Tetragonal K3CrF7 from first principles

The starting structure is that of Rb3MnF7 (P4/mbm), with Mn replaced by Cr, and Rb replaced by K.

Method
VASP relaxed the atoms and the lattice in PBE+U, with PBE PAW potentials (F, K_sv, Cr_pv), a 520 eV cutoff, Gaussian smearing of 0.05 eV, U = 3.7 eV on Cr d and 3×3×4 k-points along the computed cell's own vectors. r2SCAN was run once at that geometry, with no U, from the same starting spins. Its potential for Cr has the 3p shell in the core. The spins are collinear and spin–orbit coupling is left out, so no moment has an orbital part. An atom's moment is the part within a sphere round it, so the atoms' moments needn't add up to the cell's. In a test, such moments on V to Ni lay typically 0.2 to 0.4 μB from measured ordered moments. In a test, a search of spin orders like the one below ended with antiparallel spins for three in four known antiferromagnets, and with parallel ones for seven in eight ferromagnets.

Computing times, on virtual CPUs of a shared server
Method | k-points | Work | Runs | Total CPU time
PBE+U (VASP) | 3×3×4 | 1 cell of 22 atoms, relaxed | 4 | 73 min
r2SCAN (VASP) | 3×3×4 | 1 cell of 22 atoms, fixed geometry | 1 | 74 min
A total includes any relaxation, mostly from another method's geometry, and further runs for band edges, spin states, other properties or references, whose cells and meshes can differ.

A machine-learned potential finds that the relaxed structure, once disturbed, distorts and gains about 9 meV per atom or more. The PBE+U formation energy is against the pure elements, each relaxed by the same method but with no U on Cr. It includes the fitted corrections of Wang et al. (2021) that the Materials Project uses: −0.462 eV for each F and −1.999 eV for each Cr. In a test on known compounds, such values lay typically 0.05 eV per atom from measured enthalpies, and over 0.18 in one case of ten. It doesn't show whether the crystal is stable against other compounds.

Structure
The crystal is tetragonal, P4/mbm (No. 127), with a = 8.046 Å, c = 5.663 Å. These and the sites are of the conventional cell, and the computed one has 22 atoms.

Element | Site | Position | Spin moment in PBE+U (μB) | Spin moment in r2SCAN (μB)
F | 8k | 0.1123, 0.3877, 0.2337 | −0.02 | −0.02
F | 2b | 0, 0, 1/2 | 0.00 | 0.00
F | 4g | 0.3340, 0.1660, 0 | 0.02 | 0.04
K | 4h | 0.3063, 0.1937, 1/2 | 0.00 | 0.00
K | 2a | 0, 0, 0 | 0.00 | 0.00
Cr | 2d | 0, 1/2, 0 | 2.00 | 1.95

Results
Property | Method and value
Net spin moment of the 22-atom cell | PBE+U gives 4.00 μB, r2SCAN gives 4.00 μB
Formation energy | PBE+U gives −2.961 eV/atom
Volume | PBE+U gives 16.66 Å³ per atom

In PBE+U the state given has parallel spins, and a gap at the computed k-points. Its spins started with sizes of 4 μB on Cr. The crystal was first relaxed from a start with parallel spins, and one other pattern of signs was then tried at that geometry. The first state is the one given. The other had antiparallel spins that cancel, and lay within 1 meV per atom of Cr of it, above or below. So small a difference leaves the true order open. The relaxation kept the symmetry of the atoms and their starting spins. Any distortions of under 0.02 Å were then averaged out.